Computed properties of CoRh2Au (I-4m2)

CoRh2Au was built from RuRh2Pt (I-4m2) by replacing Ru by Co, then replacing Pt by Au.

We optimised the atoms and lattice with plane-wave r2SCAN in our DFT code, keeping the symmetry. We then ran PBEsol+SOC (VASP) on the result. For comparison we relaxed it with the hybrid HSE06 (our DFT code) and PBEsol (our DFT code).

Computing times, on virtual CPUs of a shared AMD EPYC server
Method | k-points | One run
r2SCAN (our DFT code) | 13×13×13 | 4.1 min on 1 CPU
PBEsol (our DFT code) | 13×13×13 | 2.1 min on 1 CPU
PBEsol+SOC (VASP) | 13×13×13 | not given
rMS-RPBEl (VASP) | 13×13×13 | not given
SCAN (VASP) | 13×13×13 | not given
HSE06 (our DFT code) | 11×11×11 | 92 s on 16 CPUs
PBEsol+DMFT (w2dynamics) | 16×16×16 | not given
One run is the wall time to compute the 4-atom cell from scratch, at fixed geometry with those k-points, plus any analysis of its bands, orbitals and charges, which differs between methods. DMFT's k-points and times are for primitive cells, which can have fewer atoms, and one run covers its bands and all the iterations of its loop.

r2SCAN tends to overstate a metal's moments. HSE06 tends to make a metal's bands too wide and its moments too large, so a GGA is often nearer to measurement. The density of states is a broadened average over interpolated bands, and can be 20% or more from the value at the Fermi level itself. Bulk CoRh2Au was computed with parallel spins. At its relaxed geometry under PBEsol, the lower of two antiparallel starts ends within 15 meV per magnetic atom, so the true order is left open. That test may not hold for r2SCAN, which finds much larger moments.

The crystal is tetragonal (I-4m2). Its primitive cell in extended XYZ format, in Å:
4
Lattice="3.9155 0 2.6974 3.9155 0 -2.6974 -3.9155 2.6974 0" pbc="T T T"
Co 0 0 0
Rh 3.915 0 0
Rh 1.958 1.349 -1.349
Au 1.958 1.349 1.349

Property | r2SCAN | HSE06 | PBEsol | PBEsol+SOC
Formation energy (eV/atom) | 0.140 | −0.049 | 0.201 | n/a
Spin moment per atom (μB) | 1.04 | 1.13 | 0.68 | 0.79
Volume per atom (Å³) | 14.24 | 14.68 | 13.74 | n/a
Bulk modulus (GPa) | n/a | 171 | 224 | n/a
Density of states at E_F (states/eV per atom) | 0.85 | 0.48 | 1.74 | 1.72
Shear modulus (GPa) | n/a | 54 | 96 | n/a

It has no band gap in r2SCAN, and the states at the Fermi level are mainly Rh d and Co d. It has none in HSE06 either. Dynamical mean-field theory (PBEsol+DMFT in w2dynamics; U = 7.3 eV and J = 0.88 eV on Co d; U = 4.5 eV and J = 0.67 eV on Rh d) describes the paramagnet at 600 K. Such results depend on U and J. The paramagnet is a metal whose quasiparticles are damped, so its mass enhancement is rough. It has a mass enhancement of 2.9 and unscreened d moments of up to 1.6 μB.

At 0 K, r2SCAN finds it unstable, with imaginary vibration at the zone centre (down to 451i cm⁻¹), though PBEsol finds no imaginary vibration at the zone centre. In r2SCAN it is unstable against its elements.